Trigonal MoSi7C8 from first principles

The starting structure is that of SiC (P6_3mc), with 1/8 of the Si replaced by Mo in one ordered arrangement.

The geometry is from r2SCAN (VASP, 520 eV cutoff) under symmetry constraints. Values from PBEsol (GPAW), the machine-learned potential PET-OMAD-S and BEEF-vdW (VASP) follow a separate relaxation.

Computing times, on virtual CPUs of a shared Intel Xeon server
Method | k-points | One run
r2SCAN (VASP) | 12×12×2 | not given
r2SCAN (GPAW) | 12×12×2 | 2.3 min on 8 CPUs
PBEsol (GPAW) | 12×12×2 | 64 s on 8 CPUs
BEEF-vdW (VASP) | 12×12×2 | not given
revTPSS (VASP) | 12×12×2 | not given
HSE06 (VASP) | 12×12×2 | not given
HSE03 (VASP) | 12×12×2 | not given
PET-OMAD-S | n/a | under 1 s on 1 CPU
PBEsol+DMFT (w2dynamics) | 12×12×2 | not given
One run is the wall time to compute the 16-atom cell from scratch, at fixed geometry with those k-points, plus any analysis of its bands, orbitals and charges, which differs between methods. HSE06 (VASP) takes its exact exchange from every second k-point along each axis. HSE03 (VASP) takes its exact exchange from every second k-point along each axis. DMFT's k-points and times are for primitive cells, which can have fewer atoms, and one run covers its bands and all the iterations of its loop.

The formation energy's elemental references include diamond-cubic C. BEEF-vdW is a GGA with nonlocal correlation for dispersion forces, fitted with surface chemistry in mind. The density of states is a broadened average over interpolated bands, and can be 20% or more from the value at the Fermi level itself.

Property | r2SCAN | PBEsol | PET-OMAD-S | BEEF-vdW
Formation energy (eV/atom) | −0.213 | −0.110 | −0.128 | −0.149
Bulk modulus (GPa) | n/a | n/a | 214 | n/a
Density of states within 0.4 eV of E_F (states/eV per atom) | 0.11 | 0.12 | n/a | 0.13

At 0 K, PET-OMAD-S finds no imaginary vibration in a supercell of 64 atoms.

The crystal is trigonal (P3m1). Its primitive cell in extended XYZ format, in Å:
16
Lattice="3.0869 0 0 -1.5435 2.6733 0 0 0 20.6416" pbc="T T T"
C 1.543 0.891 7.065
C 0 0 4.542
C 0 0 17.643
C 0 1.782 12.091
C 1.543 0.891 20.158
C 0 1.782 2.029
C 1.543 0.891 14.598
C 0 0 9.577
Si 1.543 0.891 18.252
Si 1.543 0.891 12.707
Si 0 1.782 0.134
Si 0 0 7.682
Si 1.543 0.891 5.165
Si 0 1.782 10.195
Si 0 0 2.648
Mo 0 0 15.528